Relaxed structures: TaMoS4

One point defect at a time was put into TaMoS4: S vacancy (site 4 of 4); Ta vacancy. The perfect cell has 36 atoms. Its lattice was held, and the atoms relaxed.

TaMoS4 (P1), relaxed in r2SCAN+D3(BJ):
36
Lattice="-1.5363 6.5171 5.4199 -6.3326 -6.5171 0.1549 4.7963 -6.5171 5.265" pbc="T T T"
S -2.006 -2.424 1.417
S -5.35 -5.72 2.348
S 0.956 -2.424 2.258
S -5.377 -2.424 2.413
Ta -0.779 -4.116 2.725
Mo -0.768 -0.772 2.696
Ta -0.779 2.402 2.725
S -2.773 -10.61 4.127
S -2.76 -7.314 4.061
S -2.773 -4.093 4.127
S -2.76 -0.797 4.061
S -2.773 2.424 4.127
S 0.213 -7.315 4.903
S 0.213 -0.797 4.903
S 0.188 -4.092 4.967
S 0.188 2.425 4.967
S -6.119 -0.797 5.058
Mo -1.536 -12.261 5.405
Ta -1.548 -8.921 5.437
Mo -1.536 -5.744 5.405
Ta -1.548 -2.404 5.437
Mo -1.536 0.773 5.405
Ta -1.548 4.113 5.437
S 2.804 -5.721 6.615
S 2.79 -2.424 6.682
S -3.529 -5.721 6.77
S -3.542 -2.424 6.837
S -3.529 0.796 6.77
S -0.554 -5.72 7.613
S -0.554 0.797 7.613
S -0.581 -2.424 7.678
Mo -2.305 -7.289 8.116
Ta -2.315 -4.116 8.145
Mo -2.305 -0.772 8.116
S 2.036 -0.797 9.326
S -1.349 -4.092 10.387

TaMoS4 (P1), relaxed in rVV10:
36
Lattice="-1.5603 6.6065 5.492 -6.3826 -6.6065 0.1708 4.8223 -6.6065 5.3212" pbc="T T T"
S -2.037 -2.458 1.431
S 0.972 -2.459 2.287
S -5.388 -5.799 2.398
S -5.41 -2.459 2.458
Mo -0.781 -0.787 2.733
Ta -0.791 -4.168 2.76
Ta -0.791 2.438 2.76
S -2.803 -7.414 4.116
S -2.803 -0.807 4.116
S -2.817 -10.754 4.177
S -2.817 -4.148 4.177
S -2.817 2.459 4.177
S 0.214 -7.414 4.973
S 0.192 -4.147 5.033
S 0.214 -0.808 4.973
S 0.192 2.459 5.033
S -6.168 -0.808 5.144
Mo -1.561 -12.425 5.478
Ta -1.571 -9.046 5.507
Mo -1.561 -5.819 5.478
Ta -1.571 -2.439 5.507
Mo -1.561 0.788 5.478
Ta -1.571 4.167 5.507
S 2.8 -5.8 6.692
S 2.786 -2.458 6.752
S -3.583 -5.8 6.862
S -3.597 -2.458 6.923
S -3.583 0.807 6.862
S -0.566 -5.799 7.719
S -0.566 0.808 7.719
S -0.588 -2.459 7.779
Mo -2.341 -7.393 8.225
Mo -2.341 -0.787 8.225
Ta -2.351 -4.168 8.252
S 2.02 -0.807 9.438
S -1.368 -4.147 10.525

A neutral S vacancy (site 4 of 4) in TaMoS4 (P1), 36-atom cell, relaxed in r2SCAN+D3(BJ):
35
Lattice="-1.5363 6.5171 5.4199 -6.3326 -6.5171 0.1549 4.7963 -6.5171 5.265" pbc="T T T"
S -2.024 -2.389 1.44
S 1.016 -2.414 2.23
S -5.313 -5.719 2.307
S -5.385 -2.442 2.413
Mo -0.694 -0.755 2.56
Ta -0.747 -4.056 2.732
Ta -0.783 2.365 2.734
S -2.778 -10.607 4.089
S -2.733 -7.304 4.071
S -2.751 -4.05 4.128
S -2.795 2.416 4.113
S -0.173 -0.794 4.811
S 0.198 -7.326 4.916
S 0.273 -4.131 4.985
S 0.206 2.446 4.972
S -6.147 -0.802 5.053
Mo -1.558 -12.238 5.391
Ta -1.549 -8.956 5.435
Mo -1.52 -5.715 5.405
Ta -1.569 4.094 5.438
Mo -1.564 0.929 5.492
Ta -1.464 -2.582 5.575
S 2.787 -5.727 6.623
S 2.789 -2.441 6.678
S -3.538 -5.737 6.758
S -3.517 -2.396 6.806
S -3.527 0.83 6.803
S -0.55 -5.749 7.63
S -0.53 0.839 7.65
S -0.525 -2.461 7.753
Mo -2.314 -7.304 8.109
Ta -2.313 -4.147 8.128
Mo -2.273 -0.759 8.101
S 2.036 -0.8 9.322
S -1.346 -4.112 10.367

A neutral S vacancy (site 4 of 4) in TaMoS4 (P1), 36-atom cell, relaxed in rVV10:
35
Lattice="-1.5603 6.6065 5.492 -6.3826 -6.6065 0.1708 4.8223 -6.6065 5.3212" pbc="T T T"
S -2.052 -2.422 1.46
S 1.033 -2.453 2.26
S -5.346 -5.793 2.357
S -5.419 -2.474 2.455
Mo -0.7 -0.769 2.593
Ta -0.76 -4.11 2.767
Ta -0.792 2.401 2.771
S -2.822 -10.754 4.143
S -2.781 -7.404 4.125
S -2.793 -4.1 4.178
S -2.837 2.444 4.165
S -0.178 -0.803 4.875
S 0.198 -7.426 4.985
S 0.214 2.482 5.036
S 0.275 -4.187 5.051
S -6.193 -0.812 5.139
Mo -1.584 -12.407 5.466
Ta -1.575 -9.077 5.504
Mo -1.547 -5.794 5.476
Ta -1.59 4.151 5.503
Ta -1.485 -2.616 5.647
Mo -1.586 0.943 5.57
S 2.781 -5.807 6.705
S 2.785 -2.476 6.749
S -3.592 -5.816 6.85
S -3.572 -2.425 6.887
S -3.581 0.836 6.886
S -0.566 -5.826 7.734
S -0.54 0.845 7.758
S -0.534 -2.496 7.855
Mo -2.351 -7.41 8.221
Ta -2.353 -4.196 8.235
Mo -2.312 -0.773 8.21
S 2.017 -0.813 9.434
S -1.371 -4.168 10.504

A neutral Ta vacancy in TaMoS4 (P1), 36-atom cell, relaxed in r2SCAN+D3(BJ):
35
Lattice="-1.5363 6.5171 5.4199 -6.3326 -6.5171 0.1549 4.7963 -6.5171 5.265" pbc="T T T"
S -1.986 -2.416 1.476
S -5.357 -5.671 2.334
S 0.966 -2.429 2.286
S -5.381 -2.424 2.4
Mo -0.73 -0.742 2.719
Ta -0.796 2.448 2.747
Ta -0.78 -4.119 2.799
S -2.769 -0.706 4.021
S -2.777 -10.622 4.118
S -2.782 -7.313 4.072
S -2.804 2.497 4.148
S -2.727 -4.112 4.159
S 0.198 -0.786 4.837
S 0.236 -7.358 4.897
S 0.252 -4.202 4.97
S 0.171 2.412 4.986
S -6.104 -0.795 5.066
Mo -1.598 0.755 5.324
Mo -1.545 -12.27 5.398
Ta -1.556 -8.911 5.426
Mo -1.497 -5.768 5.389
Ta -1.536 4.149 5.427
S 2.81 -5.697 6.624
S -3.493 -5.713 6.75
S 2.781 -2.416 6.67
S -3.535 0.779 6.779
S -3.533 -2.417 6.856
S -0.556 -5.727 7.605
S -0.591 0.737 7.564
S -0.592 -2.438 7.699
Mo -2.313 -7.314 8.133
Ta -2.308 -4.062 8.125
Mo -2.328 -0.834 8.126
S 2.018 -0.797 9.329
S -1.359 -4.103 10.384

A neutral Ta vacancy in TaMoS4 (P1), 36-atom cell, relaxed in rVV10:
35
Lattice="-1.5603 6.6065 5.492 -6.3826 -6.6065 0.1708 4.8223 -6.6065 5.3212" pbc="T T T"
S -2.027 -2.449 1.488
S 0.979 -2.46 2.317
S -5.392 -5.756 2.385
S -5.417 -2.459 2.446
Ta -0.792 -4.17 2.816
Mo -0.751 -0.762 2.756
Ta -0.807 2.474 2.779
S -2.822 -7.413 4.123
S -2.791 -0.734 4.095
S -2.819 -10.765 4.168
S -2.764 -4.164 4.211
S -2.846 2.519 4.19
S 0.192 -0.794 4.918
S 0.238 -7.455 4.966
S 0.226 -4.234 5.043
S 0.181 2.455 5.046
S -6.163 -0.81 5.149
Mo -1.607 0.78 5.421
Mo -1.569 -12.432 5.47
Ta -1.577 -9.038 5.496
Mo -1.526 -5.842 5.467
Ta -1.567 4.184 5.505
S 2.804 -5.779 6.694
S 2.777 -2.452 6.739
S -3.554 -5.793 6.839
S -3.578 -2.451 6.936
S -3.589 0.791 6.871
S -0.565 -5.807 7.712
S -0.591 0.758 7.686
S -0.604 -2.471 7.784
Mo -2.35 -7.411 8.237
Ta -2.343 -4.121 8.226
Mo -2.358 -0.841 8.226
S 2.007 -0.812 9.441
S -1.378 -4.156 10.519
